Relaxed structures: Ge2SSe

Biaxial strain was applied to a sheet of Ge2SSe in its plane. Positive strain is tensile. Only the atoms relaxed in the strained cells.

A sheet of Ge2SSe, relaxed in WC (GPAW):
4
Lattice="4.0444 0 0 0 3.8555 0 0 0 15.7189" pbc="T T F"
S 2.089 0.964 6.68
Ge 0.431 2.892 6.672
Ge 2.329 0.964 9.04
Se 0.088 2.892 9.166

A sheet of Ge2SSe, -2% biaxial strain in its plane, relaxed in PBEsol (VASP) (doubtful):
4
Lattice="3.9748 0 0 0 3.7717 0 0 0 15.7189" pbc="T T F"
S 2.076 0.943 6.67
Ge 0.399 2.829 6.676
Ge 2.269 0.943 9.031
Se 0.106 2.829 9.181

A sheet of Ge2SSe, -2% biaxial strain in its plane, relaxed in WC (GPAW):
4
Lattice="3.963 0 0 0 3.7785 0 0 0 15.7189" pbc="T T F"
S 2.076 0.945 6.662
Ge 0.389 2.834 6.676
Ge 2.259 0.945 9.032
Se 0.112 2.834 9.187

A sheet of Ge2SSe, -1% biaxial strain in its plane, relaxed in PBEsol (VASP) (doubtful):
4
Lattice="4.0153 0 0 0 3.8102 0 0 0 15.7189" pbc="T T F"
S 2.083 0.953 6.679
Ge 0.42 2.858 6.673
Ge 2.304 0.953 9.036
Se 0.094 2.858 9.17

A sheet of Ge2SSe, -1% biaxial strain in its plane, relaxed in WC (GPAW):
4
Lattice="4.0034 0 0 0 3.817 0 0 0 15.7189" pbc="T T F"
S 2.082 0.954 6.672
Ge 0.41 2.863 6.674
Ge 2.293 0.954 9.037
Se 0.1 2.863 9.176

A sheet of Ge2SSe, +1% biaxial strain in its plane, relaxed in WC (GPAW):
4
Lattice="4.0843 0 0 0 3.8941 0 0 0 15.7189" pbc="T T F"
S 2.095 0.974 6.689
Ge 0.45 2.921 6.67
Ge 2.364 0.974 9.044
Se 0.075 2.921 9.155

A sheet of Ge2SSe, +2% biaxial strain in its plane, relaxed in WC (GPAW):
4
Lattice="4.1247 0 0 0 3.9327 0 0 0 15.7189" pbc="T T F"
S 2.101 0.983 6.699
Ge 0.471 2.95 6.668
Ge 2.4 0.983 9.047
Se 0.062 2.95 9.145
